LuNi4Ga (F-43m)

LuNi4Ga was derived from LuNi4Sn (F-43m) by replacing Sn by Ga.

r2SCAN: meta-GGA DFT (our DFT code), gave the structure
HSE06: hybrid DFT (our DFT code), relaxed for itself

Computing times, on virtual CPUs of a shared AMD EPYC server
Method | k-points | One run
r2SCAN (our DFT code) | 9×9×9 | 37 s on 1 CPU
r2SCAN+rVV10 (our DFT code) | 9×9×9 | 19 s on 1 CPU
rMS-RPBEl (VASP) | 9×9×9 | not given
HSE06 (our DFT code) | 7×7×7 | 40 s on 4 CPUs
HSE12s (our DFT code) | 7×7×7 | 40 s on 4 CPUs
PBEsol+DMFT (w2dynamics) | 16×16×16 | not given
One run is the wall time to compute the 6-atom cell from scratch, at fixed geometry with those k-points, plus any analysis of its bands, orbitals and charges, which differs between methods. DMFT's k-points and times are for primitive cells, which can have fewer atoms, and one run covers its bands and all the iterations of its loop.

The properties listed below are for a state with no moment on Ni. The plasma energy is the unscreened one, from the bands' slopes on the Fermi surface, which was sampled on a fine grid of its own, and not on the k-mesh. It is not the plasmon's energy, which is shifted by transitions between bands. Among metals that have been measured, Drude fits to optical data mostly come within 10% of such values for simple and noble metals. They are up to about 40% lower for transition metals and their compounds, and lower still for strongly correlated ones. The resistivity is only the part that phonons cause in a perfect, ordered crystal, by the Boltzmann equation with harmonic phonons and no thermal expansion. In tests, half of 74 compounds measured 1.1 to 2 times r2SCAN's value, or 1.2 to 2.1 times PBEsol's, in part from their defects. A quarter measured more, carbides often several times as much, and a few about a third less than was computed. HSE06 tends to make a metal's bands too wide and its moments too large, so a GGA is often nearer to measurement.

The crystal is cubic (F-43m). Its primitive cell in POSCAR format:
LuNi4Ga
1.0
0 3.3962 3.3962
3.3962 0 3.3962
3.3962 3.3962 0
Ni Ga Lu
4 1 1
Direct
0.3762 0.8715 0.3762
0.3762 0.3762 0.8715
0.3762 0.3762 0.3762
0.8715 0.3762 0.3762
0.75 0.75 0.75
0 0 0

At 0 K, r2SCAN finds no imaginary vibration in a supercell of 162 atoms.

Property | Method and value
Formation energy (eV/atom) | r2SCAN gives −0.407, HSE06 gives −0.364
Volume per atom (Å³) | r2SCAN gives 13.06, HSE06 gives 13.19
Resistivity from phonons at 300 K (mean over directions), in μΩ cm | r2SCAN gives 33.6
Drude plasma energy (mean over directions), in eV | r2SCAN gives 3.71

It has no band gap in r2SCAN, and the states at the Fermi level are mainly Ni d. It has none in HSE06 or HSE12s either. Dynamical mean-field theory (PBEsol+DMFT in w2dynamics; U = 8.5 eV and J = 0.93 eV on Ni d; no 4f states) describes the paramagnet at 600 K. Such results depend on U and J. The paramagnet is a Fermi liquid. It has a mass enhancement of 1.5 and no large unscreened d moment.

A sample of this composition has been made, with a cell that fits P6/mmm (Joshi et al., 2005).